Crystal record: Ba3PtPd8 (R-3m)

This crystal was modelled from Ca3PtPd8 (R-3m) by replacing Ca by Ba.

The DFT code relaxed the cell in r2SCAN, with the DFT code's soft PAW datasets, plane waves to 500 eV, Gaussian smearing of 0.1 eV. A copy was also relaxed with the hybrid HSE06 and PBEsol.

Computing times, on virtual CPUs of a shared AMD EPYC server
Method | k-points | One run
r2SCAN | 7×7×7 | 2.1 min on 1 CPU
PBEsol | 7×7×7 | 88 s on 1 CPU
HSE06 | 7×7×7 | 50 s on 16 CPUs
One run is the wall time to compute the 12-atom cell from scratch, at fixed geometry with those k-points, plus any analysis of its bands, orbitals and charges, which differs between methods.

HSE06 tends to make a metal's bands too wide and its moments too large, so a GGA is often nearer to measurement. The density of states is a broadened average over interpolated bands, and can be 20% or more from the value at the Fermi level itself.

The crystal is trigonal (R-3m). Its primitive cell in POSCAR format:
Ba3PtPd8
1.0
-5.5976 0 0
2.7988 -4.8476 0
2.7988 1.6159 9.0021
Ba Pd Pt
3 8 1
Direct
0 0 0
0.2792 0.1396 0.4188
0.7208 0.8604 0.5812
0.6636 0.3318 0.9954
0.3364 0.6682 0.0046
0.335 0.4176 0.7526
0.665 0.5824 0.2474
0.335 0.9174 0.7526
0.665 0.0826 0.2474
0.8352 0.4176 0.7526
0.1648 0.5824 0.2474
0 0.5 0.5

Formation energy (eV/atom): r2SCAN gives −0.553, HSE06 gives −0.627, PBEsol gives −0.495
Volume per atom (Å³): r2SCAN gives 20.36, HSE06 gives 20.43, PBEsol gives 19.62
Bulk modulus (GPa): r2SCAN gives 99, PBEsol gives 108
Density of states within 0.4 eV of E_F (states/eV per atom): r2SCAN gives 0.61, HSE06 gives 0.48, PBEsol gives 0.63
Shear modulus (GPa): r2SCAN gives 30, PBEsol gives 36
Debye temperature from elasticity (K): r2SCAN gives 214, PBEsol gives 231

It has no band gap in r2SCAN, and the states at the Fermi level are mainly Pd d. It has none in HSE06 either.

At 0 K, PBEsol finds no imaginary vibration at the zone centre.